Computed properties of TiTa3C2P2 (P3m1)

TiTa3C2P2 was derived from TiV3C2P2 (P3m1) by replacing V by Ta.

Method
The DFT code relaxed the cell in r2SCAN, with the DFT code's soft PAW datasets, plane waves to 500 eV, Gaussian smearing of 0.1 eV. A copy was also relaxed with the hybrid HSE06.

Computing times, on virtual CPUs of a shared AMD EPYC server
Method | k-points | One run
r2SCAN | 14×14×4 | 92 s on 1 CPU
r2SCAN+SOC | 14×14×4 | 3.2 min on 1 CPU
HSE06 | 11×11×3 | 67 s on 4 CPUs
HSE03+SOC | 11×11×3 | 2.7 min on 16 CPUs
One run is the wall time to compute the 8-atom cell from scratch, at fixed geometry with those k-points, plus any analysis of its bands, orbitals and charges, which differs between methods.

The formation energy's elemental references include diamond-cubic C and orthorhombic P. The resistivity is only the part that phonons cause in a perfect, ordered crystal, by the Boltzmann equation with harmonic phonons and no thermal expansion. In tests, half of 74 compounds measured 1.1 to 2 times r2SCAN's value, or 1.2 to 2.1 times PBEsol's, in part from their defects. A quarter measured more, carbides often several times as much, and a few about a third less than was computed. Spin-orbit coupling is left out, and can matter with Ta: in tests with Ta, W, Re, Ir and Pt, leaving it out put the resistivity 4 to 36% low. The mean over directions is the inverse of the mean conductivity, and is near a polycrystal's value. HSE06 tends to make a metal's bands too wide and its moments too large, so a GGA is often nearer to measurement.

Structure
The crystal is trigonal (P3m1). Its primitive cell in POSCAR format:
TiTa3C2P2
1.0
3.2673 0 0
-1.6337 2.8296 0
0 0 11.4479
C P Ti Ta
2 2 1 3
Direct
0.6667 0.3333 0.4009
0.6667 0.3333 0.9061
0 0 0.6534
0.3333 0.6667 0.1497
0 0 0.0022
0 0 0.2996
0.3333 0.6667 0.5019
0.3333 0.6667 0.8034

Properties
Property | Method and value
Formation energy (eV/atom) | r2SCAN gives −0.980, HSE06 gives −1.012
Volume per atom (Å³) | r2SCAN gives 13.23, HSE06 gives 13.08
Resistivity from phonons at 300 K (mean over directions), in μΩ cm | r2SCAN gives 16.2
Bulk modulus (GPa) | HSE06 gives 248

It has no band gap in r2SCAN, and the states at the Fermi level are mainly Ta d and Ti d. It has none in HSE06 or HSE03+SOC either.

Stability
At 0 K, r2SCAN finds no imaginary vibration in a supercell of 400 atoms.